Relaxed structures: In4As3Sb

Films of In4As3Sb with (11-20) faces were cut to different thicknesses. Each has the bulk's composition, and bare surfaces. The in-plane lattice was held at the bulk's, and all atoms relaxed.

In4As3Sb (P3m1), relaxed in PBE:
{"group": "P3m1", "cell": {"a": 4.445, "c": 14.626}, "sites": [["As", "1a", 0, 0, 0.9377], ["As", "1c", "2/3", "1/3", 0.1808], ["As", "1c", "2/3", "1/3", 0.6949], ["In", "1a", 0, 0, 0.2396], ["In", "1a", 0, 0, 0.7537], ["In", "1c", "2/3", "1/3", 0.5118], ["In", "1c", "2/3", "1/3", 0.9966], ["Sb", "1a", 0, 0, 0.436]]}

The (11-20) surface of In4As3Sb (P3m1), 4.4 Å film, relaxed in PBE:
16
Lattice="14.6257 0 0 0 7.6983 0 0 0 15.2223" pbc="T T F"
Sb 8.352 3.902 6.021
As 1.052 3.993 6.299
As 4.66 6.318 6.307
As 12.075 6.321 6.319
In 10.914 4.124 7.229
In 3.486 4.168 7.302
In 7.096 6.096 7.303
In 14.51 6.136 7.313
In 3.486 0.319 7.92
In 7.096 2.247 7.919
In 14.51 2.287 7.909
In 10.914 0.274 7.993
As 1.052 0.144 8.923
As 4.66 2.469 8.916
As 12.075 2.472 8.903
Sb 8.352 0.053 9.202

The (11-20) surface of In4As3Sb (P3m1), 6.7 Å film, relaxed in PBE:
24
Lattice="14.6257 0 0 0 7.6983 0 0 0 17.4446" pbc="T T F"
Sb 8.253 3.599 6.09
As 0.933 3.698 6.321
As 4.502 6.558 6.315
As 12.001 6.581 6.32
In 7.034 6.025 6.839
In 10.897 4.247 6.921
In 3.434 4.233 6.961
In 14.502 6.035 6.958
As 1.033 0.031 8.722
Sb 8.357 0.027 8.722
As 4.617 2.552 8.722
As 12.056 2.582 8.722
In 0.187 2.674 8.722
In 7.36 2.748 8.722
In 3.792 7.591 8.722
In 11.297 7.62 8.722
In 3.434 4.233 10.484
In 10.897 4.247 10.523
In 14.502 6.035 10.487
In 7.034 6.025 10.605
As 0.933 3.698 11.123
As 4.502 6.558 11.129
As 12.001 6.581 11.125
Sb 8.253 3.599 11.355

The (11-20) surface of In4As3Sb (P3m1), 8.9 Å film, relaxed in PBE:
32
Lattice="14.6257 0 0 0 7.6983 0 0 0 19.667" pbc="T T F"
Sb 8.269 3.667 5.969
As 0.913 3.763 6.34
As 4.495 6.502 6.338
As 11.987 6.526 6.369
In 7.009 5.983 6.943
In 10.844 4.238 7.042
In 3.375 4.246 7.112
In 14.453 6.029 7.138
In 7.29 2.666 8.48
In 0.132 2.621 8.63
In 3.747 7.651 8.639
As 12.036 2.558 8.746
In 11.201 7.665 8.658
As 1.019 0.042 8.788
Sb 8.302 0.014 8.773
As 4.591 2.548 8.751
As 1.019 3.891 10.879
Sb 8.302 3.864 10.894
As 4.591 6.397 10.916
As 12.036 6.407 10.921
In 3.747 3.802 11.028
In 11.201 3.816 11.009
In 0.132 6.47 11.037
In 7.29 6.515 11.187
In 14.453 2.18 12.529
In 3.375 0.397 12.555
In 10.844 0.389 12.625
In 7.009 2.134 12.724
As 4.495 2.653 13.329
As 11.987 2.677 13.298
As 0.913 7.612 13.327
Sb 8.269 7.516 13.698

The (11-20) surface of In4As3Sb (P3m1), 11.1 Å film, relaxed in PBE:
40
Lattice="14.6257 0 0 0 7.6983 0 0 0 21.8893" pbc="T T F"
Sb 8.249 3.628 5.991
As 0.885 3.735 6.383
As 4.452 6.515 6.353
As 11.966 6.538 6.387
In 6.98 5.975 6.852
In 10.823 4.249 7.037
In 3.351 4.25 7.108
In 14.43 6.016 7.122
In 7.279 2.671 8.528
Sb 8.304 0.023 8.626
As 1.003 0.053 8.749
As 4.58 2.537 8.733
In 0.11 2.627 8.699
As 12.02 2.555 8.739
In 3.721 7.646 8.68
In 11.196 7.661 8.696
In 3.715 3.832 10.945
Sb 8.285 3.833 10.945
As 0.995 3.857 10.945
In 11.176 3.856 10.945
In 0.141 6.444 10.945
As 4.548 6.42 10.945
As 12.048 6.428 10.945
In 7.24 6.468 10.945
As 1.003 0.053 13.14
As 4.58 2.537 13.156
In 0.11 2.627 13.19
As 12.02 2.555 13.151
In 3.721 7.646 13.21
In 11.196 7.661 13.194
Sb 8.304 0.023 13.263
In 7.279 2.671 13.361
In 3.351 4.25 14.781
In 14.43 6.016 14.768
In 10.823 4.249 14.852
In 6.98 5.975 15.037
As 0.885 3.735 15.506
As 4.452 6.515 15.536
As 11.966 6.538 15.503
Sb 8.249 3.628 15.898
